Orthorhombic LuNi5Sn from first principles

The starting structure is Materials Project mp-865201.

VASP relaxed the atoms and the lattice in PBE, with PBE PAW potentials (Ni_pv, Sn_d, Lu_3), a 520 eV cutoff, Gaussian smearing of 0.1 eV and 3×6×3 k-points along the computed cell's own vectors. The spins are collinear and spin–orbit coupling is left out, so no moment has an orbital part. An atom's moment is the part within a sphere round it, so the atoms' moments needn't add up to the cell's.

Computing times, on virtual CPUs of a shared Intel Xeon server
Method | k-points | Work | Runs | Total CPU time
PBE (VASP) | 3×6×3 | 1 cell of 28 atoms, relaxed | 2 | 4.3 h
A total includes any relaxation, mostly from another method's geometry, and further runs for band edges, spin states, other properties or references, whose cells and meshes can differ.

The PBE formation energy is against the pure elements, each relaxed by the same method, and has no fitted corrections. In a test on known compounds, such values lay typically 0.05 eV per atom from measured enthalpies, and over 0.18 in one case of ten. It doesn't show whether the crystal is stable against other compounds.

The crystal is orthorhombic (Pnma). Its 28-atom cell in JSON:
{"lattice_angstrom": [[7.9741, 0.0, 0.0], [0.0, 4.8156, 0.0], [0.0, 0.0, 10.1903]], "species": ["Ni", "Ni", "Ni", "Ni", "Ni", "Ni", "Ni", "Ni", "Ni", "Ni", "Ni", "Ni", "Ni", "Ni", "Ni", "Ni", "Ni", "Ni", "Ni", "Ni", "Sn", "Sn", "Sn", "Sn", "Lu", "Lu", "Lu", "Lu"], "fractional": [[0.4147, 0.75, 0.9829], [0.0853, 0.25, 0.4829], [0.9147, 0.75, 0.5171], [0.5853, 0.25, 0.0171], [0.6892, 0.25, 0.2419], [0.8108, 0.75, 0.7419], [0.1892, 0.25, 0.2581], [0.3108, 0.75, 0.7581], [0.047, 0.75, 0.9018], [0.453, 0.25, 0.4018], [0.547, 0.75, 0.5982], [0.953, 0.25, 0.0982], [0.5659, 0.0014, 0.8094], [0.9341, 0.9986, 0.3094], [0.0659, 0.4986, 0.6906], [0.4341, 0.5014, 0.1906], [0.4341, 0.9986, 0.1906], [0.0659, 0.0014, 0.6906], [0.9341, 0.5014, 0.3094], [0.5659, 0.4986, 0.8094], [0.1398, 0.75, 0.139], [0.3602, 0.25, 0.639], [0.6398, 0.75, 0.361], [0.8602, 0.25, 0.861], [0.7461, 0.75, 0.061], [0.7539, 0.25, 0.561], [0.2461, 0.75, 0.439], [0.2539, 0.25, 0.939]]}

Spin moments in μB, in the same order of atoms:
PBE: 0.00 0.00 0.00 0.00 0.00 0.00 0.00 0.00 0.00 0.00 0.00 0.00 0.00 0.00 0.00 0.00 0.00 0.00 0.00 0.00 0.00 0.00 0.00 0.00 0.00 0.00 0.00 0.00

Property | Method and value
Net spin moment of the 28-atom cell | PBE gives 0.00 μB
Formation energy | PBE gives −0.376 eV/atom
Volume | PBE gives 13.98 Å³ per atom

In PBE the state given has no atom with a moment of 0.1 μB or more, and no gap or one of under 0.1 eV. Its spins started with sizes of 1.5 μB on Ni. The crystal was relaxed from a start with parallel spins. No antiparallel start was tried, and one might keep its moments. The relaxation kept the symmetry of the atoms and their starting spins. Any distortions of under 0.02 Å were then averaged out.